Relaxed structures: Ba3UAgS6

In Ba3UAgS6, one U atom in 4 was replaced by Ta or Pa. All runs used one cell of 44 atoms, in which the atoms and the lattice relaxed.

Ba3UAgS6 (R-3c), spin-polarized, relaxed in PBEsol:
{"group": "R-3c", "cell": {"a": 12.095, "c": 13.689}, "sites": [["Ag", "6a", 0, 0, 0.25], ["Ba", "18e", 0, 0.375, 0.25], ["S", "36f", 0.0258, 0.1847, 0.3886], ["U", "6b", 0, 0, 0]]}

Ba3UAgS6 (R-3c), spin-polarized, relaxed in rVV10+U:
{"group": "R-3c", "cell": {"a": 12.311, "c": 14.075}, "sites": [["Ag", "6a", 0, 0, 0.25], ["Ba", "18e", 0, 0.3729, 0.25], ["S", "36f", 0.0272, 0.1871, 0.3898], ["U", "6b", 0, 0, 0]]}

Ba3UAgS6 (R-3c), spin-polarized, relaxed in r2SCAN:
{"group": "R-3c", "cell": {"a": 12.284, "c": 13.989}, "sites": [["Ag", "6a", 0, 0, 0.25], ["Ba", "18e", 0, 0.3727, 0.25], ["S", "36f", 0.0256, 0.184, 0.3903], ["U", "6b", 0, 0, 0]]}

Ba3UAgS6 (R-3c), spin-polarized, relaxed in HSE06:
{"group": "R-3c", "cell": {"a": 12.242, "c": 14.008}, "sites": [["Ag", "6a", 0, 0, 0.25], ["Ba", "18e", 0, 0.3719, 0.25], ["S", "36f", 0.0251, 0.1837, 0.3916], ["U", "6b", 0, 0, 0]]}

Ta substituting for U in Ba3UAgS6 (R-3c), 1 in 4, spin-polarized, relaxed in PBEsol:
{"group": "R-3", "cell": {"a": 12.017, "c": 27.34}, "sites": [["Ag", "6c", 0, 0, 0.1277], ["Ag", "6c", 0, 0, 0.3751], ["Ba", "18f", 0.0019, 0.6292, 0.1232], ["Ba", "18f", 0.0059, 0.6254, 0.6247], ["S", "18f", 0.0246, 0.8485, 0.0531], ["S", "18f", 0.0256, 0.1852, 0.8057], ["S", "18f", 0.0259, 0.8399, 0.5555], ["S", "18f", 0.0259, 0.1856, 0.3062], ["Ta", "3a", 0, 0, 0], ["U", "3b", 0, 0, 0.5], ["U", "6c", 0, 0, 0.2506]]}

Ta substituting for U in Ba3UAgS6 (R-3c), 1 in 4, spin-polarized, relaxed in r2SCAN:
{"group": "R-3", "cell": {"a": 12.203, "c": 27.944}, "sites": [["Ag", "6c", 0, 0, 0.1276], ["Ag", "6c", 0, 0, 0.375], ["Ba", "18f", 0.0016, 0.6312, 0.1234], ["Ba", "18f", 0.0057, 0.6277, 0.6248], ["S", "18f", 0.0238, 0.8493, 0.0521], ["S", "18f", 0.0255, 0.1849, 0.3053], ["S", "18f", 0.0255, 0.1846, 0.8049], ["S", "18f", 0.0265, 0.8409, 0.5547], ["Ta", "3a", 0, 0, 0], ["U", "3b", 0, 0, 0.5], ["U", "6c", 0, 0, 0.2505]]}

Ta substituting for U in Ba3UAgS6 (R-3c), 1 in 4, spin-polarized, relaxed in HSE06:
{"group": "R-3", "cell": {"a": 12.167, "c": 27.988}, "sites": [["Ag", "6c", 0, 0, 0.1275], ["Ag", "6c", 0, 0, 0.3749], ["Ba", "18f", 0.0012, 0.6313, 0.1236], ["Ba", "18f", 0.006, 0.6286, 0.6248], ["S", "18f", 0.0232, 0.8485, 0.0517], ["S", "18f", 0.0251, 0.1847, 0.3046], ["S", "18f", 0.0252, 0.1843, 0.8042], ["S", "18f", 0.0265, 0.8411, 0.5541], ["Ta", "3a", 0, 0, 0], ["U", "3b", 0, 0, 0.5], ["U", "6c", 0, 0, 0.2506]]}

Pa substituting for U in Ba3UAgS6 (R-3c), 1 in 4, spin-polarized, relaxed in PBEsol:
{"group": "R-3", "cell": {"a": 12.108, "c": 27.401}, "sites": [["Ag", "6c", 0, 0, 0.1257], ["Ag", "6c", 0, 0, 0.3751], ["Ba", "18f", 0.0002, 0.3755, 0.8748], ["Ba", "18f", 0.0009, 0.3751, 0.3749], ["Pa", "3a", 0, 0, 0], ["S", "18f", 0.0253, 0.841, 0.5557], ["S", "18f", 0.026, 0.1847, 0.8056], ["S", "18f", 0.026, 0.1846, 0.3057], ["S", "18f", 0.0262, 0.8398, 0.0562], ["U", "3b", 0, 0, 0.5], ["U", "6c", 0, 0, 0.2501]]}

Pa substituting for U in Ba3UAgS6 (R-3c), 1 in 4, spin-polarized, relaxed in rVV10+U:
{"group": "R-3", "cell": {"a": 12.314, "c": 28.177}, "sites": [["Ag", "6c", 0, 0, 0.1257], ["Ag", "6c", 0, 0, 0.3751], ["Ba", "18f", 0, 0.6269, 0.1251], ["Ba", "18f", 0.0003, 0.3729, 0.375], ["Pa", "3a", 0, 0, 0], ["S", "18f", 0.0269, 0.8396, 0.0552], ["S", "18f", 0.027, 0.84, 0.5551], ["S", "18f", 0.0272, 0.1872, 0.805], ["S", "18f", 0.0273, 0.1871, 0.3051], ["U", "3b", 0, 0, 0.5], ["U", "6c", 0, 0, 0.25]]}

Pa substituting for U in Ba3UAgS6 (R-3c), 1 in 4, spin-polarized, relaxed in r2SCAN:
{"group": "R-3", "cell": {"a": 12.294, "c": 28.007}, "sites": [["Ag", "6c", 0, 0, 0.1258], ["Ag", "6c", 0, 0, 0.3751], ["Ba", "18f", 0, 0.373, 0.8749], ["Ba", "18f", 0.0008, 0.3727, 0.3749], ["Pa", "3a", 0, 0, 0], ["S", "18f", 0.0251, 0.8415, 0.5548], ["S", "18f", 0.0258, 0.184, 0.8048], ["S", "18f", 0.0258, 0.1839, 0.3048], ["S", "18f", 0.0261, 0.8406, 0.0552], ["U", "3b", 0, 0, 0.5], ["U", "6c", 0, 0, 0.2501]]}

Pa substituting for U in Ba3UAgS6 (R-3c), 1 in 4, spin-polarized, relaxed in HSE06:
{"group": "R-3", "cell": {"a": 12.253, "c": 28.05}, "sites": [["Ag", "6c", 0, 0, 0.1256], ["Ag", "6c", 0, 0, 0.3751], ["Ba", "18f", 0.0001, 0.3723, 0.8749], ["Ba", "18f", 0.0008, 0.372, 0.375], ["Pa", "3a", 0, 0, 0], ["S", "18f", 0.0246, 0.8413, 0.5542], ["S", "18f", 0.0253, 0.1837, 0.8041], ["S", "18f", 0.0253, 0.1837, 0.3042], ["S", "18f", 0.0257, 0.8403, 0.0546], ["U", "3b", 0, 0, 0.5], ["U", "6c", 0, 0, 0.25]]}
